Relaxed structures: InAl5P4Sb2

In InAl5P4Sb2, every Sb atom was replaced by As or Bi. Each began in the structure of InAl5P4Sb2, and the atoms and the lattice relaxed within its symmetry.

InAl5P4Sb2 (P3m1), relaxed in rMS-RPBEl (VASP):
{"group": "P3m1", "cell": {"a": 4.079, "c": 20.323}, "sites": [["Al", "1a", 0, 0, 0.0031], ["Al", "1a", 0, 0, 0.4931], ["Al", "1b", "1/3", "2/3", 0.1553], ["Al", "1c", "2/3", "1/3", 0.3402], ["Al", "1c", "2/3", "1/3", 0.8506], ["In", "1b", "1/3", "2/3", 0.6535], ["P", "1a", 0, 0, 0.3754], ["P", "1a", 0, 0, 0.8851], ["P", "1b", "1/3", "2/3", 0.038], ["P", "1b", "1/3", "2/3", 0.5278], ["Sb", "1c", "2/3", "1/3", 0.2086], ["Sb", "1c", "2/3", "1/3", 0.7191]]}

InAl5P4Sb2 (P3m1), relaxed in LDA (CP2K):
{"group": "P3m1", "cell": {"a": 4.014, "c": 19.979}, "sites": [["Al", "1a", 0, 0, 0.0038], ["Al", "1a", 0, 0, 0.4926], ["Al", "1b", "1/3", "2/3", 0.1559], ["Al", "1c", "2/3", "1/3", 0.3396], ["Al", "1c", "2/3", "1/3", 0.8515], ["In", "1b", "1/3", "2/3", 0.6526], ["P", "1a", 0, 0, 0.3748], ["P", "1a", 0, 0, 0.8854], ["P", "1b", "1/3", "2/3", 0.0383], ["P", "1b", "1/3", "2/3", 0.5271], ["Sb", "1c", "2/3", "1/3", 0.2084], ["Sb", "1c", "2/3", "1/3", 0.7198]]}

InAl5P4As2 (P3m1), relaxed in PBEsol (our DFT code):
{"group": "P3m1", "cell": {"a": 3.957, "c": 19.464}, "sites": [["Al", "1a", 0, 0, 0.0034], ["Al", "1a", 0, 0, 0.4935], ["Al", "1b", "1/3", "2/3", 0.1635], ["Al", "1c", "2/3", "1/3", 0.3332], ["Al", "1c", "2/3", "1/3", 0.8434], ["As", "1c", "2/3", "1/3", 0.2072], ["As", "1c", "2/3", "1/3", 0.7183], ["In", "1b", "1/3", "2/3", 0.6616], ["P", "1a", 0, 0, 0.3715], ["P", "1a", 0, 0, 0.8814], ["P", "1b", "1/3", "2/3", 0.0417], ["P", "1b", "1/3", "2/3", 0.5313]]}

InAl5P4As2 (P3m1), relaxed in rMS-RPBEl (VASP):
{"group": "P3m1", "cell": {"a": 3.989, "c": 19.638}, "sites": [["Al", "1a", 0, 0, 0.0032], ["Al", "1a", 0, 0, 0.4934], ["Al", "1b", "1/3", "2/3", 0.1632], ["Al", "1c", "2/3", "1/3", 0.3331], ["Al", "1c", "2/3", "1/3", 0.8434], ["As", "1c", "2/3", "1/3", 0.207], ["As", "1c", "2/3", "1/3", 0.7183], ["In", "1b", "1/3", "2/3", 0.6622], ["P", "1a", 0, 0, 0.3715], ["P", "1a", 0, 0, 0.8815], ["P", "1b", "1/3", "2/3", 0.0417], ["P", "1b", "1/3", "2/3", 0.5314]]}

InAl5P4Bi2 (P3m1), unstable to distortion according to a learned potential, relaxed in PBEsol (our DFT code):
{"group": "P3m1", "cell": {"a": 4.053, "c": 20.518}, "sites": [["Al", "1a", 0, 0, 0.0038], ["Al", "1a", 0, 0, 0.4916], ["Al", "1b", "1/3", "2/3", 0.1516], ["Al", "1c", "2/3", "1/3", 0.3428], ["Al", "1c", "2/3", "1/3", 0.856], ["Bi", "1c", "2/3", "1/3", 0.2101], ["Bi", "1c", "2/3", "1/3", 0.7215], ["In", "1b", "1/3", "2/3", 0.6478], ["P", "1a", 0, 0, 0.3759], ["P", "1a", 0, 0, 0.8874], ["P", "1b", "1/3", "2/3", 0.0365], ["P", "1b", "1/3", "2/3", 0.5249]]}

InAl5P4Bi2 (P3m1), unstable to distortion according to a learned potential, relaxed in rMS-RPBEl (VASP):
{"group": "P3m1", "cell": {"a": 4.085, "c": 20.713}, "sites": [["Al", "1a", 0, 0, 0.0044], ["Al", "1a", 0, 0, 0.491], ["Al", "1b", "1/3", "2/3", 0.1526], ["Al", "1c", "2/3", "1/3", 0.3415], ["Al", "1c", "2/3", "1/3", 0.8559], ["Bi", "1c", "2/3", "1/3", 0.2095], ["Bi", "1c", "2/3", "1/3", 0.7211], ["In", "1b", "1/3", "2/3", 0.648], ["P", "1a", 0, 0, 0.3756], ["P", "1a", 0, 0, 0.8881], ["P", "1b", "1/3", "2/3", 0.0376], ["P", "1b", "1/3", "2/3", 0.5248]]}

InAl5P4Bi2 (P3m1), unstable to distortion according to a learned potential, relaxed in LDA (CP2K):
{"group": "P3m1", "cell": {"a": 4.031, "c": 20.274}, "sites": [["Al", "1a", 0, 0, 0.0042], ["Al", "1a", 0, 0, 0.4916], ["Al", "1b", "1/3", "2/3", 0.153], ["Al", "1c", "2/3", "1/3", 0.3417], ["Al", "1c", "2/3", "1/3", 0.8556], ["Bi", "1c", "2/3", "1/3", 0.2091], ["Bi", "1c", "2/3", "1/3", 0.7211], ["In", "1b", "1/3", "2/3", 0.6486], ["P", "1a", 0, 0, 0.3755], ["P", "1a", 0, 0, 0.8873], ["P", "1b", "1/3", "2/3", 0.0373], ["P", "1b", "1/3", "2/3", 0.525]]}

InAl5P4As2 (P3m1), held on the lattice of InAl5P4Sb2, relaxed in r2SCAN (our DFT code):
{"group": "P3m1", "cell": {"a": 4.06, "c": 20.188}, "sites": [["Al", "1a", 0, 0, 0.003], ["Al", "1a", 0, 0, 0.493], ["Al", "1b", "1/3", "2/3", 0.1634], ["Al", "1c", "2/3", "1/3", 0.3326], ["Al", "1c", "2/3", "1/3", 0.8428], ["As", "1c", "2/3", "1/3", 0.207], ["As", "1c", "2/3", "1/3", 0.718], ["In", "1b", "1/3", "2/3", 0.6626], ["P", "1a", 0, 0, 0.3718], ["P", "1a", 0, 0, 0.8818], ["P", "1b", "1/3", "2/3", 0.0423], ["P", "1b", "1/3", "2/3", 0.5318]]}

InAl5P4As2 (P3m1), held on the lattice of InAl5P4Sb2, relaxed in PBEsol (our DFT code):
{"group": "P3m1", "cell": {"a": 4.041, "c": 20.143}, "sites": [["Al", "1a", 0, 0, 0.0029], ["Al", "1a", 0, 0, 0.4932], ["Al", "1b", "1/3", "2/3", 0.1632], ["Al", "1c", "2/3", "1/3", 0.3329], ["Al", "1c", "2/3", "1/3", 0.8427], ["As", "1c", "2/3", "1/3", 0.2072], ["As", "1c", "2/3", "1/3", 0.7178], ["In", "1b", "1/3", "2/3", 0.6621], ["P", "1a", 0, 0, 0.372], ["P", "1a", 0, 0, 0.8817], ["P", "1b", "1/3", "2/3", 0.0421], ["P", "1b", "1/3", "2/3", 0.532]]}

InAl5P4As2 (P3m1), held on the lattice of InAl5P4Sb2, relaxed in rMS-RPBEl (VASP):
{"group": "P3m1", "cell": {"a": 4.08, "c": 20.323}, "sites": [["Al", "1a", 0, 0, 0.003], ["Al", "1a", 0, 0, 0.493], ["Al", "1b", "1/3", "2/3", 0.1631], ["Al", "1c", "2/3", "1/3", 0.3328], ["Al", "1c", "2/3", "1/3", 0.843], ["As", "1c", "2/3", "1/3", 0.207], ["As", "1c", "2/3", "1/3", 0.718], ["In", "1b", "1/3", "2/3", 0.6626], ["P", "1a", 0, 0, 0.3719], ["P", "1a", 0, 0, 0.8819], ["P", "1b", "1/3", "2/3", 0.0421], ["P", "1b", "1/3", "2/3", 0.5317]]}

InAl5P4As2 (P3m1), held on the lattice of InAl5P4Sb2, relaxed in LDA (CP2K):
{"group": "P3m1", "cell": {"a": 4.014, "c": 19.977}, "sites": [["Al", "1a", 0, 0, 0.0029], ["Al", "1a", 0, 0, 0.4933], ["Al", "1b", "1/3", "2/3", 0.1634], ["Al", "1c", "2/3", "1/3", 0.3328], ["Al", "1c", "2/3", "1/3", 0.8427], ["As", "1c", "2/3", "1/3", 0.2071], ["As", "1c", "2/3", "1/3", 0.7178], ["In", "1b", "1/3", "2/3", 0.6621], ["P", "1a", 0, 0, 0.3721], ["P", "1a", 0, 0, 0.8817], ["P", "1b", "1/3", "2/3", 0.0422], ["P", "1b", "1/3", "2/3", 0.5319]]}
